Crystal record: Mg2CrIr5C2 (P4/mbm)

The starting structure is that of Mg2FeIr5B2 (P4/mbm), with Fe replaced by Cr, and B replaced by C.

Method
VASP relaxed the atoms and the lattice in PBE, with PBE PAW potentials (C, Mg, Cr_pv, Ir), a 520 eV cutoff, Gaussian smearing of 0.1 eV and 3×3×9 k-points along the computed cell's own vectors. The spins are collinear and spin–orbit coupling is left out, so no moment has an orbital part. An atom's moment is the part within a sphere round it, so the atoms' moments needn't add up to the cell's. In a test, such moments on V to Ni lay typically 0.2 to 0.4 μB from measured ordered moments. In a test, a search of spin orders like the one below ended with antiparallel spins for three in four known antiferromagnets, and with parallel ones for seven in eight ferromagnets.

Computing times, on virtual CPUs of a shared Intel Xeon server
Method | k-points | Work | Runs | Total CPU time
PBE (VASP) | 3×3×9 | 1 cell of 20 atoms, relaxed | 7 | 81 min
A total includes any relaxation, mostly from another method's geometry, and further runs for band edges, spin states, other properties or references, whose cells and meshes can differ.

A machine-learned potential finds that the relaxed structure, once disturbed, distorts and gains about 52 meV per atom or more. The PBE formation energy is against the pure elements, each relaxed by the same method, and has no fitted corrections. In a test on known compounds, such values lay typically 0.05 eV per atom from measured enthalpies, and over 0.18 in one case of ten.

Structure
The crystal is tetragonal (P4/mbm). Its 20-atom cell in POSCAR format:
Mg2CrIr5C2
1.0
9.5133 0 0
0 9.5133 0
0 0 2.8968
C Mg Cr Ir
4 4 2 10
Direct
0.6238 0.1238 0
0.3762 0.8762 0
0.1238 0.3762 0
0.8762 0.6238 0
0.8199 0.3199 0
0.1801 0.6801 0
0.3199 0.1801 0
0.6801 0.8199 0
0.5 0.5 0
0 0 0
0.5 0 0.5
0 0.5 0.5
0.7219 0.5693 0.5
0.2781 0.4307 0.5
0.2219 0.9307 0.5
0.7781 0.0693 0.5
0.4307 0.7219 0.5
0.5693 0.2781 0.5
0.0693 0.2219 0.5
0.9307 0.7781 0.5

Spin moments in μB, in the same order of atoms:
PBE: 0.00 0.00 0.00 0.00 0.00 0.00 0.00 0.00 2.49 −2.49 0.00 0.00 0.01 0.01 −0.01 −0.01 0.01 0.01 −0.01 −0.01

Results
Net spin moment of the 20-atom cell: PBE gives 0.00 μB
Formation energy: PBE gives 0.093 eV/atom
Volume: PBE gives 13.11 Å³ per atom

In PBE the state given has antiparallel spins that cancel, and no gap or one of under 0.1 eV. Its spins started with sizes of 3 μB on Cr. The crystal was first relaxed from a start with parallel spins, and one other pattern of signs was then tried at that geometry. That lay 6 meV per atom of Cr below the first state, so it was relaxed in its turn and is the one given. The first had parallel spins, with a net moment of 5.89 μB for this cell. So small a difference leaves the true order open. The relaxation kept the symmetry of the atoms and their starting spins. Any distortions of under 0.02 Å were then averaged out.

As the formation energy is positive, the crystal is unstable against its elements in this method.